Relaxed structures: HfWO5

One point defect at a time was put into HfWO5: O vacancy (next to 2 W); O vacancy (next to 2 Hf and 1 W). The perfect cell has 28 atoms. Its lattice was held, and the atoms relaxed.

HfWO5 (C2), relaxed in PBEsol (VASP):
{"group": "C2", "cell": {"a": 12.866, "b": 4.878, "c": 5.573, "beta": 103.21}, "sites": [["Hf", "4c", 0.1423, 0.768, 0.5298], ["O", "2a", 0, 0.1039, 0], ["O", "2b", 0, 0.9079, 0.5], ["O", "4c", 0.11, 0.4284, 0.7398], ["O", "4c", 0.1107, 0.5374, 0.2185], ["O", "4c", 0.2042, 0.0707, 0.3549], ["O", "4c", 0.2066, 0.9359, 0.8935], ["W", "4c", 0.1394, 0.2538, 0.0296]]}

A neutral O vacancy (next to 2 W) in HfWO5 (C2), 28-atom cell, spin-polarized, relaxed in r2SCAN (VASP):
27
Lattice="-6.4451 -2.4407 -0.0507 1.3306 4.8814 -5.4141 1.3306 -4.8814 -5.4141" pbc="T T T"
O -1.689 -2.104 -8.96
Hf 0.172 -1.115 -8.26
O -4.473 -2.932 -8.07
Hf -2.686 -3.624 -7.988
O -0.809 0.403 -7.354
O -3.317 -0.43 -6.987
O -3.343 -5.314 -6.895
O 0.193 -2.248 -6.57
O 0.434 2.623 -6.519
O -2.273 -2.816 -6.055
O -2.372 2.083 -6.048
W -0.524 -3.617 -5.59
W -0.607 1.492 -5.586
O 1.297 -4.404 -5.422
W -3.472 -6.071 -5.281
W -3.115 -0.979 -5.298
O -1.502 -5.232 -4.829
O -1.377 -0.364 -4.801
O -4.051 -4.623 -4.381
O -4.126 0.156 -4.325
O -0.43 -2.851 -3.98
O -0.444 2.006 -3.895
O -2.898 -2.064 -3.493
O -5.733 -2.864 -2.839
Hf -1.062 -1.167 -2.828
Hf -3.955 -3.563 -2.683
O -2.146 0.304 -1.955
